Relaxed structures: CdSb2

Biaxial strain was applied to CdSb2 in the (110) plane. Positive strain is tensile. The atoms and the rest of the lattice relaxed, so that the only stress is the imposed one.

CdSb2 (I4122), relaxed in SG4 (VASP):
{"group": "I4_122", "cell": {"a": 8.488, "c": 5.036}, "sites": [["Cd", "4a", 0, 0, 0], ["Sb", "8f", 0.0373, 0.25, 0.625]]}

CdSb2 (I4122), -1.5% biaxial strain in the (110) plane, relaxed in r2SCAN (our DFT code):
{"group": "F222", "cell": {"a": 4.997, "b": 12.142, "c": 12.429}, "sites": [["Cd", "4a", 0, 0, 0], ["Cd", "4d", 0.25, 0.25, 0.75], ["Sb", "16k", 0.1271, 0.1039, 0.3528]]}

CdSb2 (I4122), -1.5% biaxial strain in the (110) plane, relaxed in PBEsol (our DFT code):
{"group": "F222", "cell": {"a": 4.96, "b": 11.897, "c": 12.201}, "sites": [["Cd", "4a", 0, 0, 0], ["Cd", "4d", 0.25, 0.25, 0.75], ["Sb", "16k", 0.1276, 0.1066, 0.3553]]}

CdSb2 (I4122), -1.5% biaxial strain in the (110) plane, relaxed in SG4 (VASP):
{"group": "F222", "cell": {"a": 4.961, "b": 11.824, "c": 12.134}, "sites": [["Cd", "4a", 0, 0, 0], ["Cd", "4d", 0.25, 0.25, 0.75], ["Sb", "16k", 0.1278, 0.1075, 0.3561]]}

CdSb2 (I4122), -1.5% biaxial strain in the (110) plane, relaxed in LDA (SIESTA):
{"group": "F222", "cell": {"a": 4.951, "b": 11.796, "c": 12.108}, "sites": [["Cd", "4a", 0, 0, 0], ["Cd", "4d", 0.25, 0.25, 0.75], ["Sb", "16k", 0.1277, 0.1077, 0.3565]]}

CdSb2 (I4122), -0.75% biaxial strain in the (110) plane, relaxed in r2SCAN (our DFT code):
{"group": "F222", "cell": {"a": 5.036, "b": 12.234, "c": 12.378}, "sites": [["Cd", "4a", 0, 0, 0], ["Cd", "4d", 0.25, 0.25, 0.75], ["Sb", "16k", 0.126, 0.1033, 0.3528]]}

CdSb2 (I4122), -0.75% biaxial strain in the (110) plane, relaxed in PBEsol (our DFT code):
{"group": "F222", "cell": {"a": 4.998, "b": 11.988, "c": 12.138}, "sites": [["Cd", "4a", 0, 0, 0], ["Cd", "4d", 0.25, 0.25, 0.75], ["Sb", "16k", 0.1263, 0.106, 0.3554]]}

CdSb2 (I4122), -0.75% biaxial strain in the (110) plane, relaxed in SG4 (VASP):
{"group": "F222", "cell": {"a": 4.998, "b": 11.914, "c": 12.068}, "sites": [["Cd", "4a", 0, 0, 0], ["Cd", "4d", 0.25, 0.25, 0.75], ["Sb", "16k", 0.1264, 0.1069, 0.3563]]}

CdSb2 (I4122), -0.75% biaxial strain in the (110) plane, relaxed in LDA (SIESTA):
{"group": "F222", "cell": {"a": 4.989, "b": 11.886, "c": 12.04}, "sites": [["Cd", "4a", 0, 0, 0], ["Cd", "4d", 0.25, 0.25, 0.75], ["Sb", "16k", 0.1263, 0.1072, 0.3566]]}

CdSb2 (I4122), +0.75% biaxial strain in the (110) plane, relaxed in r2SCAN (our DFT code):
{"group": "F222", "cell": {"a": 5.112, "b": 12.277, "c": 12.419}, "sites": [["Cd", "4a", 0, 0, 0], ["Cd", "4c", 0.25, 0.25, 0.25], ["Sb", "16k", 0.124, 0.1472, 0.6022]]}

CdSb2 (I4122), +0.75% biaxial strain in the (110) plane, relaxed in PBEsol (our DFT code):
{"group": "F222", "cell": {"a": 5.073, "b": 12.019, "c": 12.169}, "sites": [["Cd", "4a", 0, 0, 0], ["Cd", "4c", 0.25, 0.25, 0.25], ["Sb", "16k", 0.1238, 0.1445, 0.6049]]}

CdSb2 (I4122), +0.75% biaxial strain in the (110) plane, relaxed in SG4 (VASP):
{"group": "F222", "cell": {"a": 5.074, "b": 11.94, "c": 12.094}, "sites": [["Cd", "4a", 0, 0, 0], ["Cd", "4c", 0.25, 0.25, 0.25], ["Sb", "16k", 0.1237, 0.1435, 0.6058]]}

CdSb2 (I4122), +0.75% biaxial strain in the (110) plane, relaxed in LDA (SIESTA):
{"group": "F222", "cell": {"a": 5.064, "b": 11.912, "c": 12.065}, "sites": [["Cd", "4a", 0, 0, 0], ["Cd", "4c", 0.25, 0.25, 0.25], ["Sb", "16k", 0.1237, 0.1432, 0.6061]]}

CdSb2 (I4122), +1.5% biaxial strain in the (110) plane, relaxed in r2SCAN (our DFT code):
{"group": "F222", "cell": {"a": 5.15, "b": 12.228, "c": 12.511}, "sites": [["Cd", "4a", 0, 0, 0], ["Cd", "4c", 0.25, 0.25, 0.25], ["Sb", "16k", 0.1232, 0.1472, 0.6017]]}

CdSb2 (I4122), +1.5% biaxial strain in the (110) plane, relaxed in PBEsol (our DFT code):
{"group": "F222", "cell": {"a": 5.111, "b": 11.96, "c": 12.259}, "sites": [["Cd", "4a", 0, 0, 0], ["Cd", "4c", 0.25, 0.25, 0.25], ["Sb", "16k", 0.1226, 0.1444, 0.6043]]}

CdSb2 (I4122), +1.5% biaxial strain in the (110) plane, relaxed in SG4 (VASP):
{"group": "F222", "cell": {"a": 5.112, "b": 11.876, "c": 12.184}, "sites": [["Cd", "4a", 0, 0, 0], ["Cd", "4c", 0.25, 0.25, 0.25], ["Sb", "16k", 0.1223, 0.1434, 0.6052]]}

CdSb2 (I4122), +1.5% biaxial strain in the (110) plane, relaxed in LDA (SIESTA):
{"group": "F222", "cell": {"a": 5.102, "b": 11.85, "c": 12.155}, "sites": [["Cd", "4a", 0, 0, 0], ["Cd", "4c", 0.25, 0.25, 0.25], ["Sb", "16k", 0.1225, 0.1431, 0.6056]]}

CdSb2 (I4122), +1.5% biaxial strain in the (110) plane, other dimensions held, relaxed in r2SCAN (our DFT code):
{"group": "F222", "cell": {"a": 5.15, "b": 12.326, "c": 12.511}, "sites": [["Cd", "4a", 0, 0, 0], ["Cd", "4c", 0.25, 0.25, 0.25], ["Sb", "16k", 0.1238, 0.1477, 0.6015]]}

CdSb2 (I4122), +1.5% biaxial strain in the (110) plane, other dimensions held, relaxed in PBEsol (our DFT code):
{"group": "F222", "cell": {"a": 5.111, "b": 12.078, "c": 12.259}, "sites": [["Cd", "4a", 0, 0, 0], ["Cd", "4c", 0.25, 0.25, 0.25], ["Sb", "16k", 0.1236, 0.1451, 0.6041]]}

CdSb2 (I4122), +1.5% biaxial strain in the (110) plane, other dimensions held, relaxed in SG4 (VASP):
{"group": "F222", "cell": {"a": 5.112, "b": 12.004, "c": 12.184}, "sites": [["Cd", "4a", 0, 0, 0], ["Cd", "4c", 0.25, 0.25, 0.25], ["Sb", "16k", 0.1235, 0.1442, 0.605]]}

CdSb2 (I4122), +1.5% biaxial strain in the (110) plane, other dimensions held, relaxed in LDA (SIESTA):
{"group": "F222", "cell": {"a": 5.102, "b": 11.975, "c": 12.155}, "sites": [["Cd", "4a", 0, 0, 0], ["Cd", "4c", 0.25, 0.25, 0.25], ["Sb", "16k", 0.1235, 0.1439, 0.6054]]}
